Ti3Co3B (Fd-3m)

The starting structure is that of W3Fe3C (Fd-3m), with Fe replaced by Co, W replaced by Ti, and C replaced by B.

VASP relaxed the atoms and the lattice in PBE, with PBE PAW potentials (B, Ti_pv, Co), a 520 eV cutoff, Gaussian smearing of 0.1 eV and 4×4×4 k-points along the computed cell's own vectors. The spins are collinear and spin–orbit coupling is left out, so no moment has an orbital part. An atom's moment is the part within a sphere round it, so the atoms' moments needn't add up to the cell's. In a test, such moments on V to Ni lay typically 0.2 to 0.4 μB from measured ordered moments.

Computing times, on virtual CPUs of a shared Intel Xeon server
Method | k-points | Work | Runs | Total CPU time
PBE (VASP) | 4×4×4 | 1 cell of 28 atoms, relaxed | 4 | 3.7 h
A total includes any relaxation, mostly from another method's geometry, and further runs for band edges, spin states, other properties or references, whose cells and meshes can differ.

The PBE formation energy is against the pure elements, each relaxed by the same method, and has no fitted corrections. In a test on known compounds, such values lay typically 0.05 eV per atom from measured enthalpies, and over 0.18 in one case of ten. It doesn't show whether the crystal is stable against other compounds.

Net spin moment of the 28-atom cell: PBE gives 6.92 μB
Formation energy: PBE gives −0.323 eV/atom
Volume: PBE gives 12.70 Å³ per atom

In PBE the state given has parallel spins, and no gap or one of under 0.1 eV. Its spins started with sizes of 2.5 μB on Co. The crystal was first relaxed from a start with parallel spins, and two other patterns of signs were then tried at that geometry. Both ended with much the same moments as the first. An order that wasn't tried may lie lower. The relaxation kept the symmetry of the atoms and their starting spins. Any distortions of under 0.02 Å were then averaged out.

The crystal is cubic, Fd-3m (No. 227, origin choice 1), with a = 11.248 Å. These and the sites are of the conventional cell, and the computed one has 28 atoms.

Element | Site | Position | Spin moment in PBE (μB)
B | 16c | 0.1250, 0.1250, 0.1250 | 0.01
Ti | 48f | 0, 0, 0.2062 | −0.17
Co | 32e | 0.0774, 0.0774, 0.4226 | 0.68
Co | 16d | 0.1250, 0.1250, 0.6250 | 1.04